Relaxed structures: Mn4AuC2As

In Mn4AuC2As, one Mn atom in 16 (site 1 of 2) was replaced by Ti, Fe or Re. All runs used one cell of 32 atoms, in which the atoms and the lattice relaxed.

Ti substituting for Mn (site 1 of 2) in Mn4AuC2As (P-6m2), 1 in 16, spin-polarized, relaxed in r2SCAN:
{"group": "P3m1", "cell": {"a": 6.0, "c": 12.242}, "sites": [["As", "1a", 0, 0, 0.5063], ["As", "3d", 0.5025, 0.005, 0.506], ["Au", "1b", "1/3", "2/3", 0.9982], ["Au", "3d", 0.3327, 0.1663, 0.998], ["C", "1c", "2/3", "1/3", 0.2588], ["C", "1c", "2/3", "1/3", 0.741], ["C", "3d", 0.1638, 0.3276, 0.257], ["C", "3d", 0.1666, 0.3333, 0.739], ["Mn", "1a", 0, 0, 0.1761], ["Mn", "1a", 0, 0, 0.8187], ["Mn", "1b", "1/3", "2/3", 0.6534], ["Mn", "3d", 0.0006, 0.5003, 0.8198], ["Mn", "3d", 0.3356, 0.1678, 0.3507], ["Mn", "3d", 0.3368, 0.1684, 0.653], ["Mn", "3d", 0.5009, 0.0019, 0.1748], ["Ti", "1b", "1/3", "2/3", 0.353]]}

Ti substituting for Mn (site 1 of 2) in Mn4AuC2As (P-6m2), 1 in 16, spin-polarized, relaxed in PBEsol:
{"group": "P3m1", "cell": {"a": 5.922, "c": 11.913}, "sites": [["As", "1a", 0, 0, 0.5015], ["As", "3d", 0.5047, 0.0093, 0.5038], ["Au", "1b", "1/3", "2/3", 0.9996], ["Au", "3d", 0.3331, 0.1666, 0.9989], ["C", "1c", "2/3", "1/3", 0.2608], ["C", "1c", "2/3", "1/3", 0.7405], ["C", "3d", 0.1634, 0.3268, 0.2561], ["C", "3d", 0.167, 0.334, 0.7397], ["Mn", "1a", 0, 0, 0.1797], ["Mn", "1a", 0, 0, 0.817], ["Mn", "1b", "1/3", "2/3", 0.6529], ["Mn", "3d", 0.3306, 0.1653, 0.3464], ["Mn", "3d", 0.335, 0.1675, 0.6537], ["Mn", "3d", 0.5, 0, 0.8184], ["Mn", "3d", 0.501, 0.0021, 0.1805], ["Ti", "1b", "1/3", "2/3", 0.3559]]}

Fe substituting for Mn (site 1 of 2) in Mn4AuC2As (P-6m2), 1 in 16, spin-polarized, relaxed in r2SCAN:
{"group": "P3m1", "cell": {"a": 5.977, "c": 12.184}, "sites": [["As", "1a", 0, 0, 0.4982], ["As", "3d", 0.0021, 0.501, 0.4986], ["Au", "1b", "1/3", "2/3", 0.0007], ["Au", "3d", 0.3343, 0.1671, 0.0005], ["C", "1c", "2/3", "1/3", 0.2614], ["C", "1c", "2/3", "1/3", 0.7393], ["C", "3d", 0.1657, 0.3314, 0.2611], ["C", "3d", 0.1667, 0.3335, 0.7391], ["Fe", "1b", "1/3", "2/3", 0.3458], ["Mn", "1a", 0, 0, 0.1778], ["Mn", "1a", 0, 0, 0.8217], ["Mn", "1b", "1/3", "2/3", 0.6515], ["Mn", "3d", 0.0021, 0.501, 0.1806], ["Mn", "3d", 0.3331, 0.1666, 0.349], ["Mn", "3d", 0.334, 0.167, 0.6511], ["Mn", "3d", 0.5, 0.0001, 0.8212]]}

Fe substituting for Mn (site 1 of 2) in Mn4AuC2As (P-6m2), 1 in 16, spin-polarized, relaxed in PBEsol:
{"group": "P3m1", "cell": {"a": 5.896, "c": 11.849}, "sites": [["As", "1a", 0, 0, 0.4995], ["As", "3d", 0.0047, 0.5023, 0.4995], ["Au", "1b", "1/3", "2/3", 0.0007], ["Au", "3d", 0.3339, 0.1669, 0], ["C", "1c", "2/3", "1/3", 0.2618], ["C", "1c", "2/3", "1/3", 0.7384], ["C", "3d", 0.1665, 0.333, 0.7384], ["C", "3d", 0.1666, 0.3333, 0.261], ["Fe", "1b", "1/3", "2/3", 0.3461], ["Mn", "1a", 0, 0, 0.1811], ["Mn", "1a", 0, 0, 0.8181], ["Mn", "1b", "1/3", "2/3", 0.6528], ["Mn", "3d", 0, 0.5, 0.1832], ["Mn", "3d", 0.3335, 0.1667, 0.6511], ["Mn", "3d", 0.3337, 0.1668, 0.3495], ["Mn", "3d", 0.5, 0.0001, 0.8177]]}

Re substituting for Mn (site 1 of 2) in Mn4AuC2As (P-6m2), 1 in 16, spin-polarized, relaxed in r2SCAN:
{"group": "P3m1", "cell": {"a": 6.019, "c": 12.251}, "sites": [["As", "1a", 0, 0, 0.5014], ["As", "3d", 0, 0.5, 0.5039], ["Au", "1b", "1/3", "2/3", 0.9988], ["Au", "3d", 0.331, 0.1655, 0.9987], ["C", "1c", "2/3", "1/3", 0.2597], ["C", "1c", "2/3", "1/3", 0.7397], ["C", "3d", 0.1644, 0.3288, 0.2593], ["C", "3d", 0.1667, 0.3333, 0.7402], ["Mn", "1a", 0, 0, 0.1816], ["Mn", "1a", 0, 0, 0.8207], ["Mn", "1b", "1/3", "2/3", 0.6555], ["Mn", "3d", 0.3311, 0.1655, 0.6514], ["Mn", "3d", 0.3398, 0.1699, 0.3517], ["Mn", "3d", 0.5009, 0.0018, 0.8213], ["Mn", "3d", 0.5028, 0.0057, 0.1735], ["Re", "1b", "1/3", "2/3", 0.3426]]}

Re substituting for Mn (site 1 of 2) in Mn4AuC2As (P-6m2), 1 in 16, spin-polarized, relaxed in PBEsol:
{"group": "P3m1", "cell": {"a": 5.921, "c": 11.931}, "sites": [["As", "1a", 0, 0, 0.5017], ["As", "3d", 0.5017, 0.0035, 0.504], ["Au", "1b", "1/3", "2/3", 0.9996], ["Au", "3d", 0.3332, 0.1666, 0.9984], ["C", "1c", "2/3", "1/3", 0.2618], ["C", "1c", "2/3", "1/3", 0.7395], ["C", "3d", 0.1628, 0.3255, 0.2561], ["C", "3d", 0.1666, 0.3333, 0.7401], ["Mn", "1a", 0, 0, 0.1791], ["Mn", "1a", 0, 0, 0.8178], ["Mn", "1b", "1/3", "2/3", 0.6569], ["Mn", "3d", 0.3324, 0.1662, 0.653], ["Mn", "3d", 0.3346, 0.1673, 0.3499], ["Mn", "3d", 0.5007, 0.0015, 0.8181], ["Mn", "3d", 0.503, 0.0061, 0.1792], ["Re", "1b", "1/3", "2/3", 0.3472]]}
